Relaxed structures: Th2Ga

One point defect at a time was put into Th2Ga: Ga vacancy; Th vacancy. The perfect cell has 24 atoms. Its lattice was held, and the atoms relaxed.

A neutral Ga vacancy in Th2Ga (I4/mcm), 24-atom cell, relaxed in r2SCAN:
{"group": "I422", "cell": {"a": 10.662, "c": 11.704}, "sites": [["Ga", "2b", 0, 0, 0.5], ["Ga", "4c", 0, 0.5, 0], ["Ga", "4d", 0, 0.5, 0.25], ["Ga", "4e", 0, 0, 0.2582], ["Th", "16k", 0.0894, 0.2496, 0.1281], ["Th", "16k", 0.0931, 0.2517, 0.6246]]}

A neutral Ga vacancy in Th2Ga (I4/mcm), 24-atom cell, relaxed in PBEsol:
{"group": "I422", "cell": {"a": 10.511, "c": 11.505}, "sites": [["Ga", "2b", 0, 0, 0.5], ["Ga", "4c", 0, 0.5, 0], ["Ga", "4d", 0, 0.5, 0.25], ["Ga", "4e", 0, 0, 0.2577], ["Th", "16k", 0.0891, 0.2486, 0.1274], ["Th", "16k", 0.0931, 0.2518, 0.6244]]}

A neutral Th vacancy in Th2Ga (I4/mcm), 24-atom cell, relaxed in r2SCAN:
{"group": "Imm2", "cell": {"a": 10.662, "b": 11.704, "c": 10.662}, "sites": [["Ga", "8e", 0.2451, 0.3792, 0.7479], ["Ga", "8e", 0.2482, 0.3792, 0.2542], ["Th", "2a", 0, 0, 0.3379], ["Th", "2a", 0, 0, 0.6607], ["Th", "2b", 0, 0.5, 0.6242], ["Th", "4c", 0.1555, 0, 0.0025], ["Th", "4c", 0.1611, 0.5, 0.9999], ["Th", "4d", 0, 0.2518, 0.8447], ["Th", "4d", 0, 0.2531, 0.1633], ["Th", "8e", 0.1601, 0.245, 0.5016]]}

A neutral Th vacancy in Th2Ga (I4/mcm), 24-atom cell, relaxed in PBEsol:
{"group": "Imm2", "cell": {"a": 10.511, "b": 11.505, "c": 10.511}, "sites": [["Ga", "8e", 0.2446, 0.1215, 0.7482], ["Ga", "8e", 0.2464, 0.1208, 0.2548], ["Th", "2a", 0, 0, 0.6175], ["Th", "2b", 0, 0.5, 0.3385], ["Th", "2b", 0, 0.5, 0.6616], ["Th", "4c", 0.1559, 0.5, 0.0029], ["Th", "4c", 0.16, 0, 0.9997], ["Th", "4d", 0, 0.2475, 0.1627], ["Th", "4d", 0, 0.2494, 0.8445], ["Th", "8e", 0.1603, 0.255, 0.5023]]}
